Relaxed structures: CsAu

In CsAu, every Cs atom was replaced by Li or Rb. Each began in the structure of CsAu, and the atoms and the lattice relaxed within its symmetry.

CsAu (Pm-3m), relaxed in PBE+SOC (our DFT code):
{"group": "Pm-3m", "cell": {"a": 4.364}, "sites": [["Au", "1b", 0.5, 0.5, 0.5], ["Cs", "1a", 0, 0, 0]]}

LiAu (Pm-3m), unstable to distortion according to a learned potential, relaxed in PBE+SOC (our DFT code):
{"group": "Pm-3m", "cell": {"a": 3.108}, "sites": [["Au", "1b", 0.5, 0.5, 0.5], ["Li", "1a", 0, 0, 0]]}

RbAu (Pm-3m), relaxed in PBE+SOC (our DFT code):
{"group": "Pm-3m", "cell": {"a": 4.191}, "sites": [["Au", "1b", 0.5, 0.5, 0.5], ["Rb", "1a", 0, 0, 0]]}

RbAu (Pm-3m), held on the lattice of CsAu, relaxed in PBE (ABINIT):
{"group": "Pm-3m", "cell": {"a": 4.369}, "sites": [["Au", "1b", 0.5, 0.5, 0.5], ["Rb", "1a", 0, 0, 0]]}

RbAu (Pm-3m), held on the lattice of CsAu, relaxed in PBE+SOC (our DFT code):
{"group": "Pm-3m", "cell": {"a": 4.364}, "sites": [["Au", "1b", 0.5, 0.5, 0.5], ["Rb", "1a", 0, 0, 0]]}
